Relaxed structures: FeNb2TeS5

In FeNb2TeS5, every Nb atom was replaced by V or Ta. Each began in the structure of FeNb2TeS5, and the atoms and the lattice relaxed within its symmetry.

FeNb2TeS5 (Cm), spin-polarized, unstable to distortion according to a learned potential, relaxed in r2SCAN+rVV10:
{"group": "Cm", "cell": {"a": 12.68, "b": 3.315, "c": 9.898, "beta": 117.21}, "sites": [["Fe", "2a", 0.4971, 0.5, 0.9915], ["Nb", "2a", 0.1802, 0.5, 0.2897], ["Nb", "2a", 0.3331, 0, 0.7152], ["S", "2a", 0.1795, 0.5, 0.5513], ["S", "2a", 0.1969, 0, 0.1141], ["S", "2a", 0.2988, 0.5, 0.8795], ["S", "2a", 0.3333, 0, 0.4513], ["S", "2a", 0.4938, 0.5, 0.7612], ["Te", "2a", 0.4873, 0.5, 0.2462]]}

FeTa2TeS5 (Cm), spin-polarized, unstable to distortion according to a learned potential, relaxed in rVV10:
{"group": "Cm", "cell": {"a": 12.691, "b": 3.335, "c": 10.02, "beta": 116.74}, "sites": [["Fe", "2a", 0.0046, 0, 0.0106], ["S", "2a", 0.0061, 0, 0.2384], ["S", "2a", 0.1629, 0.5, 0.5472], ["S", "2a", 0.2029, 0, 0.1209], ["S", "2a", 0.3044, 0.5, 0.8858], ["S", "2a", 0.3217, 0, 0.4489], ["Ta", "2a", 0.168, 0.5, 0.2855], ["Ta", "2a", 0.3162, 0, 0.7069], ["Te", "2a", 0.0132, 0, 0.7558]]}

FeV2TeS5 (Cm), held on the lattice of FeNb2TeS5, spin-polarized, relaxed in r2SCAN+rVV10 (doubtful):
{"group": "Cm", "cell": {"a": 12.69, "b": 3.315, "c": 9.897, "beta": 117.21}, "sites": [["Fe", "2a", 0.005, 0, 0.0142], ["S", "2a", 0.0137, 0, 0.2436], ["S", "2a", 0.1724, 0.5, 0.5463], ["S", "2a", 0.2006, 0, 0.1324], ["S", "2a", 0.3065, 0.5, 0.8717], ["S", "2a", 0.3123, 0, 0.4486], ["Te", "2a", 0.0048, 0, 0.7521], ["V", "2a", 0.1709, 0.5, 0.294], ["V", "2a", 0.3137, 0, 0.6971]]}

FeV2TeS5 (Cm), held on the lattice of FeNb2TeS5, spin-polarized, relaxed in rVV10:
{"group": "Cm", "cell": {"a": 12.674, "b": 3.338, "c": 9.99, "beta": 116.64}, "sites": [["Fe", "2a", 0.006, 0, 0.0164], ["S", "2a", 0.011, 0, 0.2427], ["S", "2a", 0.1713, 0.5, 0.5467], ["S", "2a", 0.2022, 0, 0.1316], ["S", "2a", 0.3071, 0.5, 0.8727], ["S", "2a", 0.3118, 0, 0.4467], ["Te", "2a", 0.0075, 0, 0.7536], ["V", "2a", 0.1685, 0.5, 0.2905], ["V", "2a", 0.3147, 0, 0.6991]]}
